Relaxed structures: NaYS2

Films of NaYS2 with (11-20) faces were cut to different thicknesses. Each has the bulk's composition, and bare surfaces. The in-plane lattice was held at the bulk's, and all atoms relaxed.

The (11-20) surface of NaYS2 (R-3m), 3.9 Å film, relaxed in r2SCAN (VASP):
8
Lattice="6.9908 -0.0141 0 -2.244 6.5039 0 0 0 14.9671" pbc="T T F"
S 0.998 1.774 6.408
S 3.749 4.715 6.408
Na 3.495 -0.007 6.701
Y -1.122 3.252 7.003
Y 0 0 7.964
Na 2.373 3.245 8.266
S 4.871 1.463 8.559
S -0.124 5.026 8.559

The (11-20) surface of NaYS2 (R-3m), 3.9 Å film, relaxed in PBEsol (VASP):
8
Lattice="6.9643 0.0001 0 -2.2224 6.4415 0 0 0 14.9671" pbc="T T F"
S 0.992 1.757 6.41
S 3.75 4.685 6.41
Na 3.482 0 6.686
Y -1.111 3.221 7.004
Y 0 0 7.963
Na 2.371 3.221 8.282
S 4.861 1.464 8.557
S -0.119 4.977 8.557

The (11-20) surface of NaYS2 (R-3m), 5.9 Å film, relaxed in r2SCAN (VASP):
12
Lattice="6.9908 -0.0141 0 -2.244 6.5039 0 0 0 16.9341" pbc="T T F"
Na 3.495 -0.007 6.547
S 0.926 1.664 6.464
S 3.821 4.826 6.464
Y -1.122 3.252 6.676
Y 0 0 8.467
S 4.75 1.628 8.467
Na 2.373 3.245 8.467
S -0.004 4.862 8.467
Y -1.122 3.252 10.258
Na 3.495 -0.007 10.387
S 0.926 1.664 10.47
S 3.821 4.826 10.47

The (11-20) surface of NaYS2 (R-3m), 5.9 Å film, relaxed in PBEsol (VASP):
12
Lattice="6.9643 0.0001 0 -2.2224 6.4415 0 0 0 16.9341" pbc="T T F"
Na 3.482 0 6.548
S 0.92 1.641 6.476
S 3.821 4.801 6.476
Y -1.111 3.221 6.69
Y 0 0 8.467
S 4.748 1.631 8.467
Na 2.371 3.221 8.467
S -0.006 4.81 8.467
Y -1.111 3.221 10.244
Na 3.482 0 10.386
S 0.92 1.641 10.458
S 3.821 4.801 10.458

The (11-20) surface of NaYS2 (R-3m), 7.9 Å film, relaxed in r2SCAN (VASP):
16
Lattice="6.9908 -0.0141 0 -2.244 6.5039 0 0 0 18.9012" pbc="T T F"
S 0.953 1.685 6.425
S 3.794 4.804 6.425
Na 3.495 -0.007 6.653
Y -1.122 3.252 6.785
Y 0 0 8.234
Na 2.373 3.245 8.313
S 4.79 1.629 8.507
S -0.044 4.861 8.507
S 1.078 1.609 10.394
S 3.669 4.881 10.394
Na 3.495 -0.007 10.588
Y -1.122 3.252 10.667
Y 0 0 12.117
Na 2.373 3.245 12.248
S 4.916 1.552 12.476
S -0.169 4.937 12.476

The (11-20) surface of NaYS2 (R-3m), 7.9 Å film, relaxed in PBEsol (VASP):
16
Lattice="6.9643 0.0001 0 -2.2224 6.4415 0 0 0 18.9012" pbc="T T F"
S 0.94 1.665 6.44
S 3.801 4.777 6.44
Na 3.482 0 6.652
Y -1.111 3.221 6.818
Y 0 0 8.249
Na 2.371 3.221 8.295
S 4.783 1.628 8.527
S -0.041 4.813 8.527
S 1.07 1.593 10.374
S 3.671 4.849 10.374
Na 3.482 0 10.606
Y -1.111 3.221 10.652
Y 0 0 12.084
Na 2.371 3.221 12.25
S 4.913 1.556 12.462
S -0.171 4.885 12.462

The (11-20) surface of NaYS2 (R-3m), 9.8 Å film, relaxed in r2SCAN (VASP):
20
Lattice="6.9908 -0.0141 0 -2.244 6.5039 0 0 0 20.8683" pbc="T T F"
S 0.946 1.676 6.439
S 3.8 4.813 6.439
Na 3.495 -0.007 6.598
Y -1.122 3.252 6.705
Y 0 0 8.33
Na 2.373 3.245 8.385
S 4.773 1.641 8.461
S -0.026 4.848 8.461
Na 3.495 -0.007 10.434
S 1.022 1.566 10.434
Y -1.122 3.252 10.434
S 3.725 4.924 10.434
S 4.773 1.641 12.407
S -0.026 4.848 12.407
Y 0 0 12.539
Na 2.373 3.245 12.483
Y -1.122 3.252 14.163
Na 3.495 -0.007 14.27
S 0.946 1.676 14.43
S 3.8 4.813 14.43

The (11-20) surface of NaYS2 (R-3m), 9.8 Å film, relaxed in PBEsol (VASP):
20
Lattice="6.9643 0.0001 0 -2.2224 6.4415 0 0 0 20.8683" pbc="T T F"
S 0.936 1.654 6.461
S 3.806 4.787 6.461
Na 3.482 0 6.593
Y -1.111 3.221 6.74
Y 0 0 8.352
Na 2.371 3.221 8.378
S 4.767 1.64 8.48
S -0.025 4.801 8.48
Na 3.482 0 10.434
S 1.015 1.548 10.434
Y -1.111 3.221 10.434
S 3.727 4.894 10.434
S 4.767 1.64 12.388
S -0.025 4.801 12.388
Y 0 0 12.516
Na 2.371 3.221 12.49
Y -1.111 3.221 14.128
Na 3.482 0 14.275
S 0.936 1.654 14.407
S 3.806 4.787 14.407
